HfIr7 (Fm-3m)

This crystal was modelled from TiIr7 (Fm-3m) by replacing Ti by Hf.

How was it computed?
r2SCAN: meta-GGA DFT (VASP), gave the structure
HSE06: hybrid DFT (VASP), relaxed for itself
PBEsol: plane-wave DFT (Quantum ESPRESSO), relaxed for itself
PET-OMat-S: machine-learned potential, relaxed for itself

Computing times, on virtual CPUs of a shared Intel Xeon server
Method | k-points | One run
r2SCAN (VASP) | 8×8×8 | not given
r2SCAN (GPAW) | 8×8×8 | 2.7 min on 6 CPUs
PBEsol (Quantum ESPRESSO) | 8×8×8 | not given
M11-L (VASP) | 8×8×8 | not given
MS2 (GPAW) | 8×8×8 | 2.9 min on 4 CPUs
HSE06 (VASP) | 6×6×6 | not given
HSEsol (VASP) | 6×6×6 | not given
PET-OMat-S | n/a | under 1 s on 1 CPU
One run is the wall time to compute the 8-atom cell from scratch, at fixed geometry with those k-points, plus any analysis of its bands, orbitals and charges, which differs between methods. HSE06 (VASP) takes its exact exchange from every second k-point along each axis. HSEsol (VASP) takes its exact exchange from every second k-point along each axis.

HSE06 tends to make a metal's bands too wide and its moments too large, so a GGA is often nearer to measurement. The density of states is a broadened average over interpolated bands, and can be 20% or more from the value at the Fermi level itself. The k-mesh alone can make changes of about 3% in the density of states, so its trend here is hardly resolved.

Where are the atoms?
The crystal is cubic (Fm-3m). Its primitive cell in fractional coordinates:
a, b, c = 5.509, 5.509, 5.509 Å; α, β, γ = 60°, 60°, 60°
Hf 0 0 0
Ir 0.5 0.5 0.5
Ir 0.5 0 0
Ir 0.5 0 0.5
Ir 0 0.5 0.5
Ir 0 0.5 0
Ir 0.5 0.5 0
Ir 0 0 0.5

What does the calculation predict?
Formation energy (eV/atom): r2SCAN gives −0.426, HSE06 gives −0.482, PBEsol gives −0.377, PET-OMat-S gives −0.387
Volume per atom (Å³): r2SCAN gives 14.78, HSE06 gives 14.57, PBEsol gives 14.54, PET-OMat-S gives 15.02
Bulk modulus (GPa): r2SCAN gives 339, PBEsol gives 345, PET-OMat-S gives 298
Density of states at E_F (states/eV per atom): r2SCAN gives 0.69, HSE06 gives 0.43, PBEsol gives 0.73
Shear modulus (GPa): r2SCAN gives 198, PBEsol gives 203, PET-OMat-S gives 185
Debye temperature from elasticity (K): r2SCAN gives 410, PBEsol gives 414, PET-OMat-S gives 397

It has no band gap in r2SCAN, and the states at the Fermi level are mainly Ir d. It has none in HSE06 or HSEsol either. The tight-binding model GFN1-xTB disagrees on the shear modulus, giving 92 GPa.

What is known of its stability?
At 0 K, PET-OMat-S finds no imaginary vibration in a supercell of 64 atoms.